Relaxed structures: PdNi

In PdNi, every Ni atom was replaced by Fe or Pt. Each began in the structure of PdNi, and the atoms and the lattice relaxed within its symmetry.

PdPt (P4/mmm), held on the lattice of PdNi, relaxed in PBEsol (VASP):
{"group": "P4/mmm", "cell": {"a": 2.66, "c": 3.559}, "sites": [["Pd", "1a", 0, 0, 0], ["Pt", "1d", 0.5, 0.5, 0.5]]}
